Relaxed structures: YSeF

In YSeF, one Y atom in 8 was replaced by Sr, Zr or La. All runs used one cell of 24 atoms, in which the atoms and the lattice relaxed.

YSeF (P-6m2), relaxed in PBEsol:
{"group": "P-6m2", "cell": {"a": 3.942, "c": 3.955}, "sites": [["F", "1e", "2/3", "1/3", 0], ["Se", "1b", 0, 0, 0.5], ["Y", "1c", "1/3", "2/3", 0]]}

YSeF (P-6m2), relaxed in r2SCAN+D3(BJ)-ATM+SOC:
{"group": "P-6m2", "cell": {"a": 3.963, "c": 3.99}, "sites": [["F", "1c", "1/3", "2/3", 0], ["Se", "1b", 0, 0, 0.5], ["Y", "1e", "2/3", "1/3", 0]]}

Sr substituting for Y in YSeF (P-6m2), 1 in 8, relaxed in r2SCAN:
{"group": "P-6m2", "cell": {"a": 7.96, "c": 8.204}, "sites": [["F", "1c", "1/3", "2/3", 0], ["F", "1d", "1/3", "2/3", 0.5], ["F", "3j", 0.3536, 0.1768, 0], ["F", "3k", 0.3297, 0.1648, 0.5], ["Se", "2i", "2/3", "1/3", 0.2578], ["Se", "6n", 0.1702, 0.3405, 0.2546], ["Sr", "1a", 0, 0, 0], ["Y", "1b", 0, 0, 0.5], ["Y", "3j", 0.5002, 0.0004, 0], ["Y", "3k", 0.0014, 0.5007, 0.5]]}

Sr substituting for Y in YSeF (P-6m2), 1 in 8, relaxed in PBEsol:
{"group": "P-6m2", "cell": {"a": 7.897, "c": 8.078}, "sites": [["F", "1c", "1/3", "2/3", 0], ["F", "1d", "1/3", "2/3", 0.5], ["F", "3j", 0.3523, 0.1761, 0], ["F", "3k", 0.3302, 0.1651, 0.5], ["Se", "2i", "2/3", "1/3", 0.257], ["Se", "6n", 0.1702, 0.3403, 0.2545], ["Sr", "1a", 0, 0, 0], ["Y", "1b", 0, 0, 0.5], ["Y", "3j", 0.5002, 0.0003, 0], ["Y", "3k", 0.0015, 0.5007, 0.5]]}

Zr substituting for Y in YSeF (P-6m2), 1 in 8, spin-polarized, relaxed in r2SCAN:
{"group": "P-6m2", "cell": {"a": 7.946, "c": 7.9}, "sites": [["F", "1c", "1/3", "2/3", 0], ["F", "1d", "1/3", "2/3", 0.5], ["F", "3j", 0.3255, 0.1628, 0], ["F", "3k", 0.3345, 0.1672, 0.5], ["Se", "2i", "2/3", "1/3", 0.2478], ["Se", "6n", 0.1655, 0.331, 0.2468], ["Y", "1b", 0, 0, 0.5], ["Y", "3j", 0.0017, 0.5008, 0], ["Y", "3k", 0.5004, 0.0007, 0.5], ["Zr", "1a", 0, 0, 0]]}

Zr substituting for Y in YSeF (P-6m2), 1 in 8, spin-polarized, relaxed in PBEsol:
{"group": "P-6m2", "cell": {"a": 7.88, "c": 7.77}, "sites": [["F", "1c", "1/3", "2/3", 0], ["F", "1d", "1/3", "2/3", 0.5], ["F", "3j", 0.323, 0.1615, 0], ["F", "3k", 0.3348, 0.1674, 0.5], ["Se", "2i", "2/3", "1/3", 0.247], ["Se", "6n", 0.1641, 0.3281, 0.2458], ["Y", "1b", 0, 0, 0.5], ["Y", "3j", 0.0013, 0.5007, 0], ["Y", "3k", 0.5008, 0.0016, 0.5], ["Zr", "1a", 0, 0, 0]]}

La substituting for Y in YSeF (P-6m2), 1 in 8, relaxed in r2SCAN:
{"group": "P-6m2", "cell": {"a": 8.004, "c": 8.078}, "sites": [["F", "1c", "1/3", "2/3", 0], ["F", "1d", "1/3", "2/3", 0.5], ["F", "3j", 0.3492, 0.1746, 0], ["F", "3k", 0.33, 0.165, 0.5], ["La", "1a", 0, 0, 0], ["Se", "2i", "2/3", "1/3", 0.2554], ["Se", "6n", 0.1687, 0.3374, 0.252], ["Y", "1b", 0, 0, 0.5], ["Y", "3j", 0.0009, 0.5005, 0], ["Y", "3k", 0.5003, 0.0006, 0.5]]}

La substituting for Y in YSeF (P-6m2), 1 in 8, relaxed in PBEsol:
{"group": "P-6m2", "cell": {"a": 7.939, "c": 7.969}, "sites": [["F", "1c", "1/3", "2/3", 0], ["F", "1d", "1/3", "2/3", 0.5], ["F", "3j", 0.348, 0.174, 0], ["F", "3k", 0.3305, 0.1653, 0.5], ["La", "1a", 0, 0, 0], ["Se", "2i", "2/3", "1/3", 0.2545], ["Se", "6n", 0.1687, 0.3374, 0.2523], ["Y", "1b", 0, 0, 0.5], ["Y", "3j", 0.0009, 0.5005, 0], ["Y", "3k", 0.5002, 0.0004, 0.5]]}

La substituting for Y in YSeF (P-6m2), 1 in 8, relaxed in r2SCAN+D3(BJ)-ATM+SOC:
{"group": "P-6m2", "cell": {"a": 7.983, "c": 8.042}, "sites": [["F", "1c", "1/3", "2/3", 0], ["F", "1d", "1/3", "2/3", 0.5], ["F", "3j", 0.349, 0.1745, 0], ["F", "3k", 0.3301, 0.1651, 0.5], ["La", "1a", 0, 0, 0], ["Se", "2i", "2/3", "1/3", 0.2552], ["Se", "6n", 0.1688, 0.3375, 0.2521], ["Y", "1b", 0, 0, 0.5], ["Y", "3j", 0.001, 0.5005, 0], ["Y", "3k", 0.5003, 0.0006, 0.5]]}
